Relaxed structures: CsRbPtC2

In CsRbPtC2, every Pt atom was replaced by Ni or Pd. Each began in the structure of CsRbPtC2, and the atoms and the lattice relaxed within its symmetry.

CsRbPtC2 (P3m1), relaxed in PBEsol (our DFT code):
{"group": "P3m1", "cell": {"a": 5.48, "c": 5.193}, "sites": [["C", "1c", "2/3", "1/3", 0.1015], ["C", "1c", "2/3", "1/3", 0.347], ["Cs", "1a", 0, 0, 0.9993], ["Pt", "1c", "2/3", "1/3", 0.7235], ["Rb", "1b", "1/3", "2/3", 0.4534]]}

CsRbPtC2 (P3m1), relaxed in LDA (VASP):
{"group": "P3m1", "cell": {"a": 5.368, "c": 5.17}, "sites": [["C", "1c", "2/3", "1/3", 0.1016], ["C", "1c", "2/3", "1/3", 0.3468], ["Cs", "1a", 0, 0, 0.0021], ["Pt", "1c", "2/3", "1/3", 0.7233], ["Rb", "1b", "1/3", "2/3", 0.451]]}

CsRbPtC2 (P3m1), relaxed in r2SCAN+rVV10 (our DFT code):
{"group": "P3m1", "cell": {"a": 5.491, "c": 5.199}, "sites": [["C", "1c", "2/3", "1/3", 0.1007], ["C", "1c", "2/3", "1/3", 0.3442], ["Cs", "1a", 0, 0, 0.0102], ["Pt", "1c", "2/3", "1/3", 0.7216], ["Rb", "1b", "1/3", "2/3", 0.4482]]}

CsRbPtC2 (P3m1), relaxed in MS0 (VASP):
{"group": "P3m1", "cell": {"a": 5.622, "c": 5.181}, "sites": [["C", "1c", "2/3", "1/3", 0.0971], ["C", "1c", "2/3", "1/3", 0.3415], ["Cs", "1a", 0, 0, 0.011], ["Pt", "1c", "2/3", "1/3", 0.7189], ["Rb", "1b", "1/3", "2/3", 0.4562]]}

CsRbPtC2 (P3m1), relaxed in HISS+SOC (our DFT code):
{"group": "P3m1", "cell": {"a": 5.549, "c": 5.208}, "sites": [["C", "1c", "2/3", "1/3", 0.1041], ["C", "1c", "2/3", "1/3", 0.3438], ["Cs", "1a", 0, 0, 0.0029], ["Pt", "1c", "2/3", "1/3", 0.723], ["Rb", "1b", "1/3", "2/3", 0.4511]]}

CsRbNiC2 (P-6m2), relaxed in PBEsol (our DFT code):
{"group": "P-6m2", "cell": {"a": 5.387, "c": 4.904}, "sites": [["C", "2h", "1/3", "2/3", 0.131], ["Cs", "1f", "2/3", "1/3", 0.5], ["Ni", "1d", "1/3", "2/3", 0.5], ["Rb", "1a", 0, 0, 0]]}

CsRbNiC2 (P-6m2), relaxed in r2SCAN (our DFT code):
{"group": "P-6m2", "cell": {"a": 5.485, "c": 4.905}, "sites": [["C", "2h", "1/3", "2/3", 0.1304], ["Cs", "1f", "2/3", "1/3", 0.5], ["Ni", "1d", "1/3", "2/3", 0.5], ["Rb", "1a", 0, 0, 0]]}

CsRbNiC2 (P-6m2), relaxed in LDA (VASP):
{"group": "P-6m2", "cell": {"a": 5.26, "c": 4.875}, "sites": [["C", "2h", "1/3", "2/3", 0.1309], ["Cs", "1f", "2/3", "1/3", 0.5], ["Ni", "1d", "1/3", "2/3", 0.5], ["Rb", "1a", 0, 0, 0]]}

CsRbNiC2 (P-6m2), relaxed in r2SCAN+rVV10 (our DFT code):
{"group": "P-6m2", "cell": {"a": 5.413, "c": 4.899}, "sites": [["C", "2h", "1/3", "2/3", 0.1304], ["Cs", "1f", "2/3", "1/3", 0.5], ["Ni", "1d", "1/3", "2/3", 0.5], ["Rb", "1a", 0, 0, 0]]}

CsRbNiC2 (P-6m2), relaxed in MS0 (VASP):
{"group": "P-6m2", "cell": {"a": 5.536, "c": 4.934}, "sites": [["C", "2h", "1/3", "2/3", 0.1291], ["Cs", "1f", "2/3", "1/3", 0.5], ["Ni", "1d", "1/3", "2/3", 0.5], ["Rb", "1a", 0, 0, 0]]}

CsRbNiC2 (P-6m2), relaxed in HISS+SOC (our DFT code):
{"group": "P-6m2", "cell": {"a": 5.46, "c": 4.948}, "sites": [["C", "2h", "1/3", "2/3", 0.1269], ["Cs", "1f", "2/3", "1/3", 0.5], ["Ni", "1d", "1/3", "2/3", 0.5], ["Rb", "1a", 0, 0, 0]]}

CsRbPdC2 (P3m1), relaxed in PBEsol (our DFT code):
{"group": "P3m1", "cell": {"a": 5.465, "c": 5.242}, "sites": [["C", "1c", "2/3", "1/3", 0.1104], ["C", "1c", "2/3", "1/3", 0.3527], ["Cs", "1a", 0, 0, 0.991], ["Pd", "1c", "2/3", "1/3", 0.7298], ["Rb", "1b", "1/3", "2/3", 0.441]]}

CsRbPdC2 (P3m1), relaxed in r2SCAN (our DFT code):
{"group": "P3m1", "cell": {"a": 5.543, "c": 5.274}, "sites": [["C", "1c", "2/3", "1/3", 0.1102], ["C", "1c", "2/3", "1/3", 0.3496], ["Cs", "1a", 0, 0, 0.9982], ["Pd", "1c", "2/3", "1/3", 0.728], ["Rb", "1b", "1/3", "2/3", 0.4387]]}

CsRbPdC2 (P3m1), relaxed in LDA (VASP):
{"group": "P3m1", "cell": {"a": 5.351, "c": 5.206}, "sites": [["C", "1c", "2/3", "1/3", 0.1111], ["C", "1c", "2/3", "1/3", 0.3538], ["Cs", "1a", 0, 0, 0.991], ["Pd", "1c", "2/3", "1/3", 0.7306], ["Rb", "1b", "1/3", "2/3", 0.4384]]}

CsRbPdC2 (P3m1), relaxed in r2SCAN+rVV10 (our DFT code):
{"group": "P3m1", "cell": {"a": 5.475, "c": 5.265}, "sites": [["C", "1c", "2/3", "1/3", 0.1115], ["C", "1c", "2/3", "1/3", 0.3512], ["Cs", "1a", 0, 0, 0.997], ["Pd", "1c", "2/3", "1/3", 0.7293], ["Rb", "1b", "1/3", "2/3", 0.4357]]}

CsRbPdC2 (P3m1), relaxed in MS0 (VASP):
{"group": "P3m1", "cell": {"a": 5.615, "c": 5.251}, "sites": [["C", "1c", "2/3", "1/3", 0.1044], ["C", "1c", "2/3", "1/3", 0.3447], ["Cs", "1a", 0, 0, 0.0083], ["Pd", "1c", "2/3", "1/3", 0.7233], ["Rb", "1b", "1/3", "2/3", 0.4441]]}

CsRbPdC2 (P3m1), relaxed in HISS+SOC (our DFT code):
{"group": "P3m1", "cell": {"a": 5.526, "c": 5.295}, "sites": [["C", "1c", "2/3", "1/3", 0.1132], ["C", "1c", "2/3", "1/3", 0.3484], ["Cs", "1a", 0, 0, 0.9949], ["Pd", "1c", "2/3", "1/3", 0.7287], ["Rb", "1b", "1/3", "2/3", 0.4397]]}

CsRbNiC2 (P-6m2), held on the lattice of CsRbPtC2, relaxed in HSE06 (our DFT code):
{"group": "P-6m2", "cell": {"a": 5.585, "c": 5.221}, "sites": [["C", "2h", "1/3", "2/3", 0.1227], ["Cs", "1f", "2/3", "1/3", 0.5], ["Ni", "1d", "1/3", "2/3", 0.5], ["Rb", "1a", 0, 0, 0]]}

CsRbNiC2 (P-6m2), held on the lattice of CsRbPtC2, relaxed in PBEsol (our DFT code):
{"group": "P-6m2", "cell": {"a": 5.48, "c": 5.193}, "sites": [["C", "2h", "1/3", "2/3", 0.1254], ["Cs", "1f", "2/3", "1/3", 0.5], ["Ni", "1d", "1/3", "2/3", 0.5], ["Rb", "1a", 0, 0, 0]]}

CsRbNiC2 (P-6m2), held on the lattice of CsRbPtC2, relaxed in r2SCAN (our DFT code):
{"group": "P-6m2", "cell": {"a": 5.56, "c": 5.207}, "sites": [["C", "2h", "1/3", "2/3", 0.1243], ["Cs", "1f", "2/3", "1/3", 0.5], ["Ni", "1d", "1/3", "2/3", 0.5], ["Rb", "1a", 0, 0, 0]]}

CsRbNiC2 (P-6m2), held on the lattice of CsRbPtC2, relaxed in LDA (VASP):
{"group": "P-6m2", "cell": {"a": 5.368, "c": 5.17}, "sites": [["C", "2h", "1/3", "2/3", 0.1254], ["Cs", "1f", "2/3", "1/3", 0.5], ["Ni", "1d", "1/3", "2/3", 0.5], ["Rb", "1a", 0, 0, 0]]}

CsRbNiC2 (P-6m2), held on the lattice of CsRbPtC2, relaxed in r2SCAN+rVV10 (our DFT code):
{"group": "P-6m2", "cell": {"a": 5.491, "c": 5.199}, "sites": [["C", "2h", "1/3", "2/3", 0.1245], ["Cs", "1f", "2/3", "1/3", 0.5], ["Ni", "1d", "1/3", "2/3", 0.5], ["Rb", "1a", 0, 0, 0]]}

CsRbNiC2 (P-6m2), held on the lattice of CsRbPtC2, relaxed in MS0 (VASP):
{"group": "P-6m2", "cell": {"a": 5.622, "c": 5.181}, "sites": [["C", "2h", "1/3", "2/3", 0.1242], ["Cs", "1f", "2/3", "1/3", 0.5], ["Ni", "1d", "1/3", "2/3", 0.5], ["Rb", "1a", 0, 0, 0]]}

CsRbNiC2 (P-6m2), held on the lattice of CsRbPtC2, relaxed in HISS+SOC (our DFT code):
{"group": "P-6m2", "cell": {"a": 5.549, "c": 5.208}, "sites": [["C", "2h", "1/3", "2/3", 0.1216], ["Cs", "1f", "2/3", "1/3", 0.5], ["Ni", "1d", "1/3", "2/3", 0.5], ["Rb", "1a", 0, 0, 0]]}
